Relaxed structures: Pt3PdSi4

Biaxial strain was applied to Pt3PdSi4 in the (010) plane. Positive strain is tensile. Indices refer to the conventional cell of the ordered crystal (Pm). The atoms and the rest of the lattice relaxed, so that the only stress is the imposed one.

Pt3PdSi4 (Pm), relaxed in LDA (VASP):
{"group": "Pm", "cell": {"a": 5.539, "b": 3.571, "c": 5.927, "beta": 90.1}, "sites": [["Pd", "1a", 0.5008, 0, 0.6923], ["Pt", "1a", 0.0002, 0, 0.8054], ["Pt", "1b", 0.5, 0.5, 0.3115], ["Pt", "1b", 0.9993, 0.5, 0.1913], ["Si", "1a", 0.1795, 0, 0.417], ["Si", "1a", 0.6777, 0, 0.0826], ["Si", "1b", 0.3193, 0.5, 0.9168], ["Si", "1b", 0.8232, 0.5, 0.5832]]}

Pt3PdSi4 (Pm), relaxed in PBE (SIESTA):
{"group": "Pm", "cell": {"a": 5.667, "b": 3.584, "c": 6.072, "beta": 90.11}, "sites": [["Pd", "1a", 0.4996, 0, 0.6927], ["Pt", "1a", 0.9988, 0, 0.8046], ["Pt", "1b", 0.0002, 0.5, 0.1918], ["Pt", "1b", 0.5013, 0.5, 0.3111], ["Si", "1a", 0.1793, 0, 0.4189], ["Si", "1a", 0.6775, 0, 0.0805], ["Si", "1b", 0.319, 0.5, 0.9203], ["Si", "1b", 0.8241, 0.5, 0.5801]]}

Pt3PdSi4 (Pm), +0.75% biaxial strain in the (010) plane, relaxed in LDA (VASP):
{"group": "Pm", "cell": {"a": 5.581, "b": 3.537, "c": 5.971, "beta": 90.1}, "sites": [["Pd", "1a", 0.5003, 0, 0.693], ["Pt", "1a", 0.9995, 0, 0.8046], ["Pt", "1b", 0.5004, 0.5, 0.3113], ["Pt", "1b", 0.9997, 0.5, 0.1917], ["Si", "1a", 0.1806, 0, 0.4189], ["Si", "1a", 0.6784, 0, 0.0806], ["Si", "1b", 0.3185, 0.5, 0.9191], ["Si", "1b", 0.8225, 0.5, 0.5807]]}

Pt3PdSi4 (Pm), +0.75% biaxial strain in the (010) plane, relaxed in PBE (SIESTA):
{"group": "Pm", "cell": {"a": 5.711, "b": 3.55, "c": 6.118, "beta": 90.11}, "sites": [["Pd", "1a", 0.499, 0, 0.6936], ["Pt", "1a", 0.998, 0, 0.8036], ["Pt", "1b", 0.0008, 0.5, 0.1924], ["Pt", "1b", 0.5019, 0.5, 0.3107], ["Si", "1a", 0.1807, 0, 0.4206], ["Si", "1a", 0.6786, 0, 0.0787], ["Si", "1b", 0.3178, 0.5, 0.9226], ["Si", "1b", 0.8233, 0.5, 0.5777]]}

Pt3PdSi4 (Pm), +1.5% biaxial strain in the (010) plane, relaxed in LDA (VASP):
{"group": "Pm", "cell": {"a": 5.622, "b": 3.503, "c": 6.016, "beta": 90.1}, "sites": [["Pd", "1a", 0.4999, 0, 0.6938], ["Pt", "1a", 0.9988, 0, 0.8038], ["Pt", "1b", 0, 0.5, 0.1922], ["Pt", "1b", 0.5009, 0.5, 0.311], ["Si", "1a", 0.1818, 0, 0.4206], ["Si", "1a", 0.6793, 0, 0.0789], ["Si", "1b", 0.3175, 0.5, 0.9213], ["Si", "1b", 0.8217, 0.5, 0.5785]]}

Pt3PdSi4 (Pm), +1.5% biaxial strain in the (010) plane, relaxed in PBE (SIESTA):
{"group": "Pm", "cell": {"a": 5.753, "b": 3.517, "c": 6.164, "beta": 90.11}, "sites": [["Pd", "1a", 0.4985, 0, 0.6947], ["Pt", "1a", 0.9973, 0, 0.8024], ["Pt", "1b", 0.0011, 0.5, 0.1929], ["Pt", "1b", 0.5023, 0.5, 0.3106], ["Si", "1a", 0.1819, 0, 0.4222], ["Si", "1a", 0.6796, 0, 0.0771], ["Si", "1b", 0.3168, 0.5, 0.9247], ["Si", "1b", 0.8226, 0.5, 0.5754]]}

Pt3PdSi4 (Pm), +2.25% biaxial strain in the (010) plane, relaxed in LDA (VASP):
{"group": "Pm", "cell": {"a": 5.664, "b": 3.47, "c": 6.06, "beta": 90.1}, "sites": [["Pd", "1a", 0.4994, 0, 0.6946], ["Pt", "1a", 0.998, 0, 0.8029], ["Pt", "1b", 0.0005, 0.5, 0.1927], ["Pt", "1b", 0.5014, 0.5, 0.3107], ["Si", "1a", 0.1829, 0, 0.4222], ["Si", "1a", 0.6802, 0, 0.0773], ["Si", "1b", 0.3166, 0.5, 0.9234], ["Si", "1b", 0.821, 0.5, 0.5762]]}

Pt3PdSi4 (Pm), +2.25% biaxial strain in the (010) plane, relaxed in PBE (SIESTA):
{"group": "Pm", "cell": {"a": 5.796, "b": 3.483, "c": 6.209, "beta": 90.11}, "sites": [["Pd", "1a", 0.4981, 0, 0.6956], ["Pt", "1a", 0.9962, 0, 0.8014], ["Pt", "1b", 0.0015, 0.5, 0.1934], ["Pt", "1b", 0.5031, 0.5, 0.3104], ["Si", "1a", 0.1829, 0, 0.4239], ["Si", "1a", 0.6802, 0, 0.0754], ["Si", "1b", 0.3158, 0.5, 0.9268], ["Si", "1b", 0.822, 0.5, 0.5731]]}

Pt3PdSi4 (Pm), +2.25% biaxial strain in the (010) plane, other dimensions held, relaxed in LDA (VASP):
{"group": "Pm", "cell": {"a": 5.664, "b": 3.571, "c": 6.06, "beta": 90.1}, "sites": [["Pd", "1a", 0.4961, 0, 0.6949], ["Pt", "1a", 0.9953, 0, 0.8026], ["Pt", "1b", 0.0036, 0.5, 0.1936], ["Pt", "1b", 0.5048, 0.5, 0.3096], ["Si", "1a", 0.1834, 0, 0.4186], ["Si", "1a", 0.6814, 0, 0.0808], ["Si", "1b", 0.3148, 0.5, 0.9196], ["Si", "1b", 0.8206, 0.5, 0.5803]]}

Pt3PdSi4 (Pm), +2.25% biaxial strain in the (010) plane, other dimensions held, relaxed in PBE (SIESTA):
{"group": "Pm", "cell": {"a": 5.796, "b": 3.583, "c": 6.209, "beta": 90.11}, "sites": [["Pd", "1a", 0.4949, 0, 0.6961], ["Pt", "1a", 0.9937, 0, 0.8013], ["Pt", "1b", 0.0044, 0.5, 0.1942], ["Pt", "1b", 0.5062, 0.5, 0.309], ["Si", "1a", 0.1836, 0, 0.42], ["Si", "1a", 0.6817, 0, 0.0793], ["Si", "1b", 0.3139, 0.5, 0.923], ["Si", "1b", 0.8215, 0.5, 0.5771]]}
